Relaxed structures: SiGe

A uniaxial stress strained SiGe along [110]. Positive strain is tensile. The atoms and the rest of the lattice relaxed, so that the only stress is the imposed one.

SiGe (F-43m), relaxed in MS2 (GPAW):
{"group": "F-43m", "cell": {"a": 5.552}, "sites": [["Ge", "4a", 0, 0, 0], ["Si", "4d", 0.25, 0.25, 0.75]]}

SiGe (F-43m), relaxed in mBEEF (VASP):
{"group": "F-43m", "cell": {"a": 5.533}, "sites": [["Ge", "4a", 0, 0, 0], ["Si", "4d", 0.25, 0.25, 0.75]]}

SiGe (F-43m), +0.75% uniaxial strain along [110], relaxed in r2SCAN (VASP):
{"group": "Imm2", "cell": {"a": 3.919, "b": 3.949, "c": 5.529}, "sites": [["Ge", "2a", 0, 0, 0.9995], ["Si", "2b", 0, 0.5, 0.7505]]}

SiGe (F-43m), +0.75% uniaxial strain along [110], relaxed in PBEsol (VASP):
{"group": "Imm2", "cell": {"a": 3.915, "b": 3.946, "c": 5.523}, "sites": [["Ge", "2a", 0, 0, 0.9995], ["Si", "2b", 0, 0.5, 0.7505]]}

SiGe (F-43m), +0.75% uniaxial strain along [110], relaxed in MS2 (GPAW):
{"group": "Imm2", "cell": {"a": 3.925, "b": 3.955, "c": 5.536}, "sites": [["Ge", "2a", 0, 0, 0.9995], ["Si", "2b", 0, 0.5, 0.7505]]}

SiGe (F-43m), +0.75% uniaxial strain along [110], relaxed in mBEEF (VASP):
{"group": "Imm2", "cell": {"a": 3.906, "b": 3.941, "c": 5.52}, "sites": [["Ge", "2a", 0, 0, 0.9992], ["Si", "2b", 0, 0.5, 0.7508]]}

SiGe (F-43m), +1.5% uniaxial strain along [110], relaxed in r2SCAN (VASP):
{"group": "Imm2", "cell": {"a": 3.918, "b": 3.979, "c": 5.515}, "sites": [["Ge", "2a", 0, 0, 0.9991], ["Si", "2b", 0, 0.5, 0.7509]]}

SiGe (F-43m), +1.5% uniaxial strain along [110], relaxed in PBEsol (VASP):
{"group": "Imm2", "cell": {"a": 3.914, "b": 3.975, "c": 5.508}, "sites": [["Ge", "2a", 0, 0, 0.999], ["Si", "2b", 0, 0.5, 0.751]]}

SiGe (F-43m), +1.5% uniaxial strain along [110], relaxed in MS2 (GPAW):
{"group": "Imm2", "cell": {"a": 3.924, "b": 3.985, "c": 5.521}, "sites": [["Ge", "2a", 0, 0, 0.999], ["Si", "2b", 0, 0.5, 0.751]]}

SiGe (F-43m), +1.5% uniaxial strain along [110], relaxed in mBEEF (VASP):
{"group": "Imm2", "cell": {"a": 3.899, "b": 3.971, "c": 5.496}, "sites": [["Ge", "2a", 0, 0, 0.9982], ["Si", "2b", 0, 0.5, 0.7518]]}

SiGe (F-43m), +2.25% uniaxial strain along [110], relaxed in r2SCAN (VASP):
{"group": "Imm2", "cell": {"a": 3.918, "b": 4.008, "c": 5.5}, "sites": [["Ge", "2a", 0, 0, 0.0014], ["Si", "2b", 0, 0.5, 0.2486]]}

SiGe (F-43m), +2.25% uniaxial strain along [110], relaxed in PBEsol (VASP):
{"group": "Imm2", "cell": {"a": 3.913, "b": 4.005, "c": 5.492}, "sites": [["Ge", "2a", 0, 0, 0.9985], ["Si", "2b", 0, 0.5, 0.7515]]}

SiGe (F-43m), +2.25% uniaxial strain along [110], relaxed in MS2 (GPAW):
{"group": "Imm2", "cell": {"a": 3.923, "b": 4.014, "c": 5.506}, "sites": [["Ge", "2a", 0, 0, 0.0015], ["Si", "2b", 0, 0.5, 0.2485]]}

SiGe (F-43m), +2.25% uniaxial strain along [110], relaxed in mBEEF (VASP):
{"group": "Imm2", "cell": {"a": 3.894, "b": 4.0, "c": 5.478}, "sites": [["Ge", "2a", 0, 0, 0.0025], ["Si", "2b", 0, 0.5, 0.2475]]}

SiGe (F-43m), +2.25% uniaxial strain along [110], other dimensions held, relaxed in r2SCAN (VASP):
{"group": "Imm2", "cell": {"a": 3.92, "b": 4.008, "c": 5.544}, "sites": [["Ge", "2a", 0, 0, 0.9987], ["Si", "2b", 0, 0.5, 0.7513]]}

SiGe (F-43m), +2.25% uniaxial strain along [110], other dimensions held, relaxed in PBEsol (VASP):
{"group": "Imm2", "cell": {"a": 3.916, "b": 4.005, "c": 5.539}, "sites": [["Ge", "2a", 0, 0, 0.0014], ["Si", "2b", 0, 0.5, 0.2486]]}

SiGe (F-43m), +2.25% uniaxial strain along [110], other dimensions held, relaxed in MS2 (GPAW):
{"group": "Imm2", "cell": {"a": 3.926, "b": 4.014, "c": 5.552}, "sites": [["Ge", "2a", 0, 0, 0.9986], ["Si", "2b", 0, 0.5, 0.7514]]}

SiGe (F-43m), +2.25% uniaxial strain along [110], other dimensions held, relaxed in mBEEF (VASP):
{"group": "Imm2", "cell": {"a": 3.912, "b": 4.0, "c": 5.533}, "sites": [["Ge", "2a", 0, 0, 0.9985], ["Si", "2b", 0, 0.5, 0.7515]]}
